Relaxed structures: InGa5P3As3

One point defect at a time was put into InGa5P3As3: P vacancy (next to 3 Ga and 1 In); Ga vacancy (next to 3 As and 1 P); O interstitial. The perfect cell has 24 atoms. Its lattice was held, and the atoms relaxed.

A neutral P vacancy (next to 3 Ga and 1 In) in InGa5P3As3 (Pmm2), 24-atom cell, spin-polarized, relaxed in r2SCAN:
23
Lattice="-3.9803 0 -5.6364 3.9803 0 -5.6364 0 -11.955 0" pbc="T T T"
Ga 0 -3.856 -11.178
In 0 -11.423 -10.798
As 0 -5.996 -9.845
P 0 -1.926 -9.745
Ga -2.009 -6.002 -8.413
Ga 2.009 -6.002 -8.413
P -2.143 -11.943 -7.119
P 2.143 -11.943 -7.119
As -1.932 -8.125 -7.133
As 1.932 -8.125 -7.133
As -2.001 -3.973 -6.999
As 2.001 -3.973 -6.999
In 0 -0.048 -5.789
Ga 0 -8.041 -5.613
Ga 0 -3.962 -5.581
P 0 -9.957 -4.26
As 0 -6.013 -4.227
P 0 -2.065 -4.187
Ga -1.988 -10.155 -3.005
Ga 1.988 -10.155 -3.005
Ga -1.955 -1.969 -2.808
Ga 1.955 -1.969 -2.808
Ga 0 -7.895 -0.182

A neutral P vacancy (next to 3 Ga and 1 In) in InGa5P3As3 (Pmm2), 24-atom cell, spin-polarized, relaxed in PBEsol:
23
Lattice="-3.9724 0 -5.6189 3.9724 0 -5.6189 0 -11.9301 0" pbc="T T T"
Ga 0 -3.842 -11.135
In 0 -11.374 -10.766
As 0 -5.993 -9.816
P 0 -1.897 -9.716
Ga -2.007 -5.993 -8.383
Ga 2.007 -5.993 -8.383
P -2.149 -11.911 -7.091
P 2.149 -11.911 -7.091
As -1.929 -8.118 -7.115
As 1.929 -8.118 -7.115
As -1.998 -3.961 -6.978
As 1.998 -3.961 -6.978
In 0 -0.045 -5.779
Ga 0 -8.029 -5.601
Ga 0 -3.949 -5.563
P 0 -9.941 -4.249
As 0 -6.001 -4.217
P 0 -2.051 -4.177
Ga -1.998 -10.134 -3.007
Ga 1.998 -10.134 -3.007
Ga -1.949 -1.957 -2.8
Ga 1.949 -1.957 -2.8
Ga 0 -7.942 -0.151

A neutral Ga vacancy (next to 3 As and 1 P) in InGa5P3As3 (Pmm2), 24-atom cell, relaxed in r2SCAN:
23
Lattice="-3.9803 0 -5.6364 3.9803 0 -5.6364 0 -11.955 0" pbc="T T T"
Ga 0 -7.898 -11.201
As 0 -5.726 -9.941
P 0 -2.29 -9.886
P 0 -9.881 -9.85
Ga -1.954 -5.906 -8.409
Ga 1.954 -5.906 -8.409
P -1.991 -0.024 -7.248
P 1.991 -0.024 -7.248
As -1.981 -7.973 -7.031
As 1.981 -7.973 -7.031
As -2.076 -3.957 -6.927
As 2.076 -3.957 -6.927
In 0 -0.027 -5.681
Ga 0 -7.98 -5.574
Ga 0 -3.964 -5.591
P 0 -9.898 -4.192
As 0 -5.97 -4.173
P 0 -2.08 -4.165
Ga -1.993 -9.964 -2.861
Ga 1.993 -9.964 -2.861
Ga -2.023 -2.056 -2.874
Ga 2.023 -2.056 -2.874
In 0 -0.119 -0.01

A neutral Ga vacancy (next to 3 As and 1 P) in InGa5P3As3 (Pmm2), 24-atom cell, relaxed in PBEsol:
23
Lattice="-3.9724 0 -5.6189 3.9724 0 -5.6189 0 -11.9301 0" pbc="T T T"
Ga 0 -7.85 -11.161
In 0 -0.145 -11.236
As 0 -5.602 -9.955
P 0 -2.365 -9.872
P 0 -9.861 -9.828
Ga -1.94 -5.87 -8.387
Ga 1.94 -5.87 -8.387
P -1.988 -0.039 -7.223
P 1.988 -0.039 -7.223
As -1.976 -7.945 -7.018
As 1.976 -7.945 -7.018
As -2.144 -3.951 -6.859
As 2.144 -3.951 -6.859
In 0 -0.035 -5.662
Ga 0 -7.966 -5.557
Ga 0 -3.957 -5.597
P 0 -9.885 -4.181
As 0 -5.954 -4.162
P 0 -2.085 -4.152
Ga -1.989 -9.949 -2.852
Ga 1.989 -9.949 -2.852
Ga -2.02 -2.072 -2.862
Ga 2.02 -2.072 -2.862

A neutral O interstitial in InGa5P3As3 (Pmm2), 24-atom cell, relaxed in r2SCAN:
25
Lattice="-3.9803 0 -5.6364 3.9803 0 -5.6364 0 -11.955 0" pbc="T T T"
P -0.145 -9.909 -9.927
As 0.062 -5.985 -9.862
P 0.071 -2.067 -9.865
Ga 1.774 -9.957 -8.614
Ga -1.863 -2.042 -8.483
Ga -1.873 -5.969 -8.376
Ga -1.671 -9.982 -8.185
P 2.029 -11.938 -7.314
As 2.019 -8.017 -7.073
P -1.823 -0.109 -7.143
As -1.876 -3.969 -6.971
As 2.056 -3.954 -7.03
As -1.85 -7.925 -6.91
Ga -3.952 -7.986 -5.648
Ga -3.909 -3.969 -5.612
In 0.15 -0.064 -5.621
Ga 0.114 -7.905 -5.544
Ga 0.111 -3.964 -5.549
P -0.291 -9.866 -4.312
As 0.113 -5.95 -4.123
P 0.117 -2.093 -4.123
O 0.526 -9.851 -2.953
Ga -1.933 -2 -2.892
Ga -1.936 -5.978 -2.788
In 0.046 -0.02 -0.138

A neutral O interstitial in InGa5P3As3 (Pmm2), 24-atom cell, relaxed in PBEsol:
25
Lattice="-3.9724 0 -5.6189 3.9724 0 -5.6189 0 -11.9301 0" pbc="T T T"
P -0.163 -9.895 -9.915
As 0.061 -5.975 -9.841
P 0.07 -2.057 -9.843
Ga 1.749 -9.941 -8.598
Ga -1.852 -2.037 -8.457
Ga -1.86 -5.958 -8.344
Ga -1.668 -9.968 -8.158
P 2.019 -11.911 -7.295
As 2.014 -8.006 -7.061
P -1.809 -0.113 -7.113
As 2.051 -3.942 -7.015
As -1.834 -7.914 -6.883
As -1.865 -3.959 -6.946
Ga -3.942 -7.973 -5.643
Ga -3.902 -3.958 -5.601
In 0.16 -0.058 -5.594
Ga 0.131 -7.888 -5.515
Ga 0.117 -3.948 -5.527
P -0.293 -9.845 -4.288
As 0.118 -5.931 -4.103
P 0.12 -2.081 -4.104
O 0.5 -9.832 -2.903
Ga -1.933 -1.991 -2.89
Ga -1.936 -5.966 -2.783
In 0.046 -0.023 -0.152
